Relaxed structures: Fe7Co2

In Fe7Co2, every Co atom was replaced by Ni or Pd. Each began in the structure of Fe7Co2, and the atoms and the lattice relaxed within its symmetry.

Fe7Co2 (P-3m1), spin-polarized, relaxed in SOGGA11 (VASP):
{"group": "P-3m1", "cell": {"a": 4.1, "c": 7.546}, "sites": [["Co", "2d", "1/3", "2/3", 0.778], ["Fe", "1a", 0, 0, 0], ["Fe", "2c", 0, 0, 0.3318], ["Fe", "2d", "1/3", "2/3", 0.1106], ["Fe", "2d", "1/3", "2/3", 0.4478]]}

Fe7Co2 (P-3m1), spin-polarized, relaxed in LDA (Quantum ESPRESSO):
{"group": "P-3m1", "cell": {"a": 3.913, "c": 7.179}, "sites": [["Co", "2d", "1/3", "2/3", 0.7782], ["Fe", "1a", 0, 0, 0], ["Fe", "2c", 0, 0, 0.333], ["Fe", "2d", "1/3", "2/3", 0.1108], ["Fe", "2d", "1/3", "2/3", 0.4457]]}

Fe7Ni2 (P-3m1), spin-polarized, relaxed in PBEsol (VASP):
{"group": "P-3m1", "cell": {"a": 3.981, "c": 7.274}, "sites": [["Fe", "1a", 0, 0, 0], ["Fe", "2c", 0, 0, 0.3346], ["Fe", "2d", "1/3", "2/3", 0.11], ["Fe", "2d", "1/3", "2/3", 0.4425], ["Ni", "2d", "1/3", "2/3", 0.7769]]}

Fe7Ni2 (P-3m1), spin-polarized, relaxed in SOGGA11 (VASP):
{"group": "P-3m1", "cell": {"a": 4.129, "c": 7.559}, "sites": [["Fe", "1a", 0, 0, 0], ["Fe", "2c", 0, 0, 0.335], ["Fe", "2d", "1/3", "2/3", 0.1103], ["Fe", "2d", "1/3", "2/3", 0.4431], ["Ni", "2d", "1/3", "2/3", 0.7775]]}

Fe7Ni2 (P-3m1), spin-polarized, relaxed in LDA (Quantum ESPRESSO):
{"group": "P-3m1", "cell": {"a": 3.928, "c": 7.179}, "sites": [["Fe", "1a", 0, 0, 0], ["Fe", "2c", 0, 0, 0.3349], ["Fe", "2d", "1/3", "2/3", 0.1095], ["Fe", "2d", "1/3", "2/3", 0.4418], ["Ni", "2d", "1/3", "2/3", 0.7762]]}

Fe7Pd2 (P-3m1), spin-polarized, relaxed in SOGGA11 (VASP):
{"group": "P-3m1", "cell": {"a": 4.229, "c": 7.767}, "sites": [["Fe", "1a", 0, 0, 0], ["Fe", "2c", 0, 0, 0.341], ["Fe", "2d", "1/3", "2/3", 0.1095], ["Fe", "2d", "1/3", "2/3", 0.4404], ["Pd", "2d", "1/3", "2/3", 0.7762]]}

Fe7Pd2 (P-3m1), spin-polarized, relaxed in LDA (Quantum ESPRESSO):
{"group": "P-3m1", "cell": {"a": 4.061, "c": 7.452}, "sites": [["Fe", "1a", 0, 0, 0], ["Fe", "2c", 0, 0, 0.3437], ["Fe", "2d", "1/3", "2/3", 0.109], ["Fe", "2d", "1/3", "2/3", 0.4379], ["Pd", "2d", "1/3", "2/3", 0.7751]]}

Fe7Pd2 (P-3m1), held on the lattice of Fe7Co2, spin-polarized, relaxed in PBEsol (VASP):
{"group": "P-3m1", "cell": {"a": 3.963, "c": 7.276}, "sites": [["Fe", "1a", 0, 0, 0], ["Fe", "2c", 0, 0, 0.3445], ["Fe", "2d", "1/3", "2/3", 0.1091], ["Fe", "2d", "1/3", "2/3", 0.4364], ["Pd", "2d", "1/3", "2/3", 0.7752]]}

Fe7Pd2 (P-3m1), held on the lattice of Fe7Co2, spin-polarized, relaxed in SOGGA11 (VASP):
{"group": "P-3m1", "cell": {"a": 4.1, "c": 7.546}, "sites": [["Fe", "1a", 0, 0, 0], ["Fe", "2c", 0, 0, 0.3418], ["Fe", "2d", "1/3", "2/3", 0.1092], ["Fe", "2d", "1/3", "2/3", 0.4389], ["Pd", "2d", "1/3", "2/3", 0.7756]]}

Fe7Pd2 (P-3m1), held on the lattice of Fe7Co2, spin-polarized, relaxed in LDA (Quantum ESPRESSO):
{"group": "P-3m1", "cell": {"a": 3.913, "c": 7.179}, "sites": [["Fe", "1a", 0, 0, 0], ["Fe", "2c", 0, 0, 0.3476], ["Fe", "2d", "1/3", "2/3", 0.1073], ["Fe", "2d", "1/3", "2/3", 0.4322], ["Pd", "2d", "1/3", "2/3", 0.7731]]}
